Computed properties of La6Pb3O2 (I4/mmm)

La6Pb3O2 was built from La6Sn3O2 (I4/mmm) by replacing Sn by Pb.

Our DFT code relaxed the cell in r2SCAN, with our DFT code's soft PAW datasets, plane waves to 500 eV, Gaussian smearing of 0.1 eV. A copy was also relaxed with the hybrid HSE06 (our DFT code) and PBEsol (our DFT code).

Computing times, on virtual CPUs of a shared AMD EPYC server
Method | k-points | One run
r2SCAN (our DFT code) | 7×7×7 | 1.9 min on 1 CPU
PBEsol (our DFT code) | 7×7×7 | 69 s on 1 CPU
TM (VASP) | 7×7×7 | not given
r2SCAN+rVV10 (our DFT code) | 7×7×7 | 59 s on 1 CPU
HSE06 (our DFT code) | 7×7×7 | 50 s on 16 CPUs
One run is the wall time to compute the 11-atom cell from scratch, at fixed geometry with those k-points, plus any analysis of its bands, orbitals and charges, which differs between methods.

HSE06 tends to make a metal's bands too wide and its moments too large, so a GGA is often nearer to measurement. The density of states is a broadened average over interpolated bands, and can be 20% or more from the value at the Fermi level itself.

The crystal is tetragonal (I4/mmm). Its primitive cell in JSON:
{"lattice_angstrom": [[0.0, -4.9407, 0.0], [-4.9407, 0.0, 0.0], [2.4704, -2.4704, -13.391]], "species": ["O", "O", "Pb", "Pb", "Pb", "La", "La", "La", "La", "La", "La"], "fractional": [[0.396, 0.604, 0.2079], [0.604, 0.396, 0.7921], [0.0, 0.0, 0.0], [0.1777, 0.8223, 0.6446], [0.8223, 0.1777, 0.3554], [0.3049, 0.6951, 0.3901], [0.6951, 0.3049, 0.6099], [0.5825, 0.9175, 0.8349], [0.4175, 0.0825, 0.1651], [0.0825, 0.4175, 0.8349], [0.9175, 0.5825, 0.1651]]}

At 0 K, r2SCAN finds no imaginary vibration at the zone centre, though the machine-learned potential MACE-MPA-0 finds a vibration that is very soft or unstable.

Method | Formation energy (eV/atom) | Volume per atom (Å³) | Bulk modulus (GPa) | Density of states within 0.4 eV of E_F (states/eV per atom)
r2SCAN | −1.650 | 29.72 | n/a | 0.50
HSE06 | −1.572 | 29.53 | n/a | 0.42
PBEsol | −1.452 | 28.61 | 61 | 0.58

It has no band gap in r2SCAN, and the states at the Fermi level are mainly La d. It has none in HSE06 either.